Relaxed structures from a DFT study of InAs (F-43m) with Y on 6.25% of the In sites (1.1×10²¹ cm⁻³); periodic array of neutral dopants, at the undoped r2SCAN+rVV10 lattice

They can include metastable forms, forms that only their symmetry keeps from distorting, and reference structures, such as a clean host or a free molecule. Many lattices were held, and may come from another functional.

A doped cell at another concentration (32 As, 31 In and 1 Y atoms), relaxed in r2SCAN on the undoped crystal's lattice:
64
Lattice="12.1647 0 0 0 12.1647 0 0 0 12.1647" pbc="T T T"
In 3.066 3.066 0.013
In -0.001 6.081 0.001
In 6.08 6.081 0.002
In 9.095 9.095 0.014
In 6.081 12.163 0.001
Y 12.161 12.162 0.004
As 7.605 1.517 1.523
As 4.576 4.575 1.531
As 10.643 4.557 1.521
As 1.518 7.603 1.523
As 7.585 7.585 1.532
As 4.558 10.644 1.523
As 1.584 1.585 1.588
As 10.576 10.574 1.591
In 6.087 3.038 3.043
In 3.039 6.085 3.043
In 9.123 6.075 3.042
In 6.076 9.123 3.043
In 3.066 0.009 3.07
In 0.007 3.066 3.07
In 12.153 9.093 3.071
In 9.094 12.152 3.07
As 4.576 1.527 4.58
As 10.643 1.518 4.561
As 1.527 4.574 4.58
As 7.602 4.56 4.564
As 4.56 7.601 4.564
As 10.634 7.584 4.581
As 1.519 10.643 4.56
As 7.586 10.633 4.581
In 3.038 3.037 6.091
In 9.124 3.038 6.08
In -0.001 6.08 6.085
In 6.082 6.081 6.084
In 3.039 9.123 6.08
In 9.125 9.123 6.091
In -0.001 12.163 6.084
In 6.081 12.163 6.085
As 1.518 1.517 7.609
As 7.586 1.527 7.59
As 4.561 4.56 7.604
As 10.634 4.575 7.59
As 1.527 7.586 7.59
As 7.601 7.601 7.605
As 4.576 10.634 7.59
As 10.644 10.643 7.609
In 9.095 0.007 9.1
In 6.075 3.039 9.126
In 12.153 3.065 9.1
In 3.039 6.075 9.126
In 9.123 6.086 9.127
In 0.009 9.095 9.101
In 6.086 9.122 9.127
In 3.066 12.153 9.101
As 4.557 1.519 10.647
As 10.576 1.584 10.582
As 1.519 4.557 10.646
As 7.585 4.576 10.638
As 4.575 7.586 10.638
As 10.643 7.605 10.648
As 1.585 10.577 10.583
As 7.605 10.643 10.647
In 9.095 3.066 12.157
In 3.066 9.095 12.159

A doped cell (In15YAs16), relaxed in r2SCAN on the undoped crystal's lattice:
{"group": "I-43m", "cell": {"a": 12.165}, "sites": [["As", "8c", 0.1303, 0.1303, 0.1303], ["As", "24g", 0.1236, 0.1236, 0.6259], ["In", "6b", 0, 0, 0.5], ["In", "24g", 0.0013, 0.2523, 0.2523], ["Y", "2a", 0, 0, 0]]}
